Monoclinic Na4Au2I5Cl from first principles

Na4Au2I5Cl was built from Na2AgCl3 (Immm) by replacing 83.3% of the Cl by I in an ordered pattern, then replacing Ag by Au.

Structure relaxed by HSE06 in the program VASP. Relaxed separately: r2SCAN (VASP) and the machine-learned potential SevenNet-l3i5.

Computing times, on virtual CPUs of a shared Intel Xeon server
Method | k-points | One run
HSE06 (VASP) | 2×2×2 | 7 min on 4 CPUs
r2SCAN (VASP) | 5×5×4 | 6.2 min on 8 CPUs
mBJ (VASP) | 5×5×4 | 6.2 min on 4 CPUs
TASK (VASP) | 5×5×4 | 9 min on 4 CPUs
HSE12 (VASP) | 2×2×2 | 3.8 min on 8 CPUs
SevenNet-l3i5 | n/a | under 1 s on 1 CPU
One run is the wall time to compute the 12-atom cell from scratch, at fixed geometry with those k-points, plus any analysis of its bands, orbitals and charges, which differs between methods. Semilocal runs correct the energies, forces and stresses of HSE06 (VASP) and HSE12 (VASP) for a coarse k-mesh, and a single run's time leaves them out.

A machine-learned potential finds that this structure, once disturbed, distorts and gains at least 74 meV per atom. Spin-orbit coupling is left out of the properties listed below, though the crystal holds I. The formation energy's elemental references include the I2 molecule. The HSE06 k-mesh is coarse, which can put its gap about 0.05 eV off.

{"space_group": "C2/m (No. 12)", "abc_angstrom": [7.972, 12.972, 7.94], "angles": [90, 113.92, 90], "sites": [["Na", "8j", 0.2812, 0.3485, 0.2778], ["I", "2b", 0, 0.5, 0], ["Cl", "2c", 0, 0, 0.5], ["I", "4g", 0, 0.1567, 0], ["I", "4h", 0, 0.3472, 0.5], ["Au", "4i", 0.2697, 0, 0.2111]]}

At 0 K, SevenNet-l3i5 finds it unstable, with imaginary vibration at the zone centre (down to 53i cm⁻¹).

Property | Method and value
Band gap (eV) | HSE06 gives 1.99, r2SCAN gives 1.44
Formation energy (eV/atom) | HSE06 gives −0.986, r2SCAN gives −1.071, SevenNet-l3i5 gives −0.922
Volume per atom (Å³) | HSE06 gives 31.28, r2SCAN gives 30.63, SevenNet-l3i5 gives 31.66
Harmonic-mean electron mass (m_e) | HSE06 gives 0.275

In HSE06 the gap is indirect; the valence edge is mainly I p and Au d; the conduction edge is mainly Au s and I s. PBEsol in the program VASP disagrees on the band gap, giving 0.92 eV.